VMo3Te2S6 (Pm)

This crystal was modelled from MoTe2 (P21/m) by replacing 25% of the Mo by V in an ordered pattern, then replacing 75% of the Te by S in an ordered pattern.

How was it computed?
We optimised the atoms and lattice with plane-wave r2SCAN+D3(BJ) in our DFT code, keeping the symmetry. We then ran vdW-DF-cx (VASP) on the result. For comparison we relaxed it with rVV10 (our DFT code).

Computing times, on virtual CPUs of a shared Intel Xeon (Granite Rapids) server
Method | k-points | One run
r2SCAN+D3(BJ) (our DFT code) | 5×9×2 | 3.3 min on 1 CPU
r2SCAN+D3(BJ) (VASP) | 5×9×2 | not given
rVV10 (our DFT code) | 5×9×2 | 2.4 min on 1 CPU
vdW-DF-cx (VASP) | 5×9×2 | not given
r2SCAN+rVV10+SOC (our DFT code) | 5×9×2 | 13 min on 2 CPUs
One run is the wall time to compute the 12-atom cell from scratch, at fixed geometry with those k-points, plus any analysis of its bands, orbitals and charges, which differs between methods.

The formation energy's elemental references include the S8 molecule. The density of states is a broadened average over interpolated bands, and can be 20% or more from the value at the Fermi level itself.

Where are the atoms?
The crystal is monoclinic (Pm). Its primitive cell in fractional coordinates:
a, b, c = 5.95, 3.22, 12.665 Å; α, β, γ = 90°, 100.74°, 90°
V 0.1923 0.25 0.0042
Mo 0.814 0.75 0.0133
Mo 0.3132 0.75 0.5003
Mo 0.6931 0.25 0.5149
Te 0.5111 0.25 0.8695
Te 0.8763 0.75 0.3674
S 0.4545 0.75 0.0946
S 0.0389 0.75 0.8796
S 0.9733 0.25 0.1394
S 0.6423 0.75 0.6448
S 0.3741 0.25 0.3713
S 0.117 0.25 0.6007

What does the calculation predict?
Formation energy (eV/atom): r2SCAN+D3(BJ) gives −0.796, rVV10 gives −0.708
Volume per atom (Å³): r2SCAN+D3(BJ) gives 19.86, rVV10 gives 20.65
Density of states within 0.4 eV of E_F (states/eV per atom): r2SCAN+D3(BJ) gives 0.34, rVV10 gives 0.42, vdW-DF-cx gives 0.40

It has no band gap in r2SCAN+D3(BJ), and the states at the Fermi level are mainly Mo d, S p and V d.

What is known of its stability?
Its r2SCAN+D3(BJ) energy of mixing from VMo3Te8 and VMo3S8 in the Pm structure is −41 meV/atom.